Relaxed structures: RbMnSb

In strained RbMnSb, one Mn atom in 8 was replaced by Mg, V or Zn. All runs used one cell of 24 atoms, in which the atoms and the lattice normal to the strained plane relaxed.

Mg substituting for Mn in RbMnSb (P4/nmm), under -1.5% of biaxial strain in the (001) plane (on the ordered crystal's own axes), 1 in 8, spin-polarized, relaxed in PBEsol (VASP):
{"group": "I-4m2", "cell": {"a": 8.994, "c": 17.534}, "sites": [["Mg", "2a", 0, 0, 0], ["Mn", "2b", 0, 0, 0.5], ["Mn", "4f", 0, 0.5, 0.5003], ["Mn", "8g", 0.2463, 0.2463, 0.5], ["Rb", "8i", 0, 0.2463, 0.3235], ["Rb", "8i", 0, 0.2492, 0.8264], ["Sb", "8i", 0, 0.2502, 0.5875], ["Sb", "8i", 0, 0.2609, 0.0895]]}

V substituting for Mn in RbMnSb (P4/nmm), under -1.5% of biaxial strain in the (001) plane (on the ordered crystal's own axes), 1 in 8, spin-polarized, relaxed in PBEsol (VASP):
{"group": "I-4m2", "cell": {"a": 8.994, "c": 17.417}, "sites": [["Mn", "2b", 0, 0, 0.5], ["Mn", "4f", 0, 0.5, 0.0002], ["Mn", "8g", 0.2495, 0.2495, 0], ["Rb", "8i", 0, 0.2495, 0.326], ["Rb", "8i", 0, 0.251, 0.8253], ["Sb", "8i", 0, 0.2502, 0.5866], ["Sb", "8i", 0, 0.2506, 0.0869], ["V", "2a", 0, 0, 0]]}

Zn substituting for Mn in RbMnSb (P4/nmm), under -1.5% of biaxial strain in the (001) plane (on the ordered crystal's own axes), 1 in 8, spin-polarized, relaxed in PBEsol (VASP):
{"group": "I-4m2", "cell": {"a": 8.994, "c": 17.423}, "sites": [["Mn", "2b", 0, 0, 0.5], ["Mn", "4f", 0, 0.5, 0.5009], ["Mn", "8g", 0.2452, 0.2452, 0.5], ["Rb", "8i", 0, 0.2471, 0.8274], ["Rb", "8i", 0, 0.2496, 0.3247], ["Sb", "8i", 0, 0.2496, 0.5885], ["Sb", "8i", 0, 0.2541, 0.0863], ["Zn", "2a", 0, 0, 0]]}
